Relaxed structures: SrGa2As2

Biaxial strain was applied to SrGa2As2 in the (001) plane. Positive strain is tensile. The atoms and the rest of the lattice relaxed, so that the only stress is the imposed one.

SrGa2As2 (P21/c), -1% biaxial strain in the (001) plane, relaxed in PBEsol (VASP):
{"group": "P2_1/c", "cell": {"a": 7.169, "b": 9.622, "c": 7.501, "beta": 115.68}, "sites": [["As", "4e", 0.2285, 0.1125, 0.5337], ["As", "4e", 0.2868, 0.6835, 0.4627], ["Ga", "4e", 0.0595, 0.7088, 0.6338], ["Ga", "4e", 0.0685, 0.0108, 0.741], ["Sr", "4e", 0.4105, 0.0986, 0.2176]]}

SrGa2As2 (P21/c), -2% biaxial strain in the (001) plane, relaxed in PBEsol (VASP):
{"group": "P2_1/c", "cell": {"a": 7.097, "b": 9.525, "c": 7.544, "beta": 115.35}, "sites": [["As", "4e", 0.228, 0.1154, 0.5356], ["As", "4e", 0.2913, 0.6859, 0.4601], ["Ga", "4e", 0.0631, 0.707, 0.6323], ["Ga", "4e", 0.068, 0.0091, 0.7404], ["Sr", "4e", 0.406, 0.0935, 0.2186]]}

SrGa2As2 (P21/c), -3% biaxial strain in the (001) plane, relaxed in PBEsol (VASP):
{"group": "P2_1/c", "cell": {"a": 7.024, "b": 9.428, "c": 7.587, "beta": 115.0}, "sites": [["As", "4e", 0.228, 0.1173, 0.5367], ["As", "4e", 0.295, 0.6878, 0.4581], ["Ga", "4e", 0.0658, 0.7062, 0.6311], ["Ga", "4e", 0.0679, 0.0081, 0.74], ["Sr", "4e", 0.4024, 0.0893, 0.2195]]}

SrGa2As2 (P21/c), -3% biaxial strain in the (001) plane, other dimensions held, relaxed in PBEsol (VASP):
{"group": "P2_1/c", "cell": {"a": 7.024, "b": 9.428, "c": 7.411, "beta": 115.3}, "sites": [["As", "4e", 0.2294, 0.1186, 0.5386], ["As", "4e", 0.2975, 0.6912, 0.4598], ["Ga", "4e", 0.0636, 0.7044, 0.6288], ["Ga", "4e", 0.0688, 0.0053, 0.7416], ["Sr", "4e", 0.4012, 0.0873, 0.2172]]}
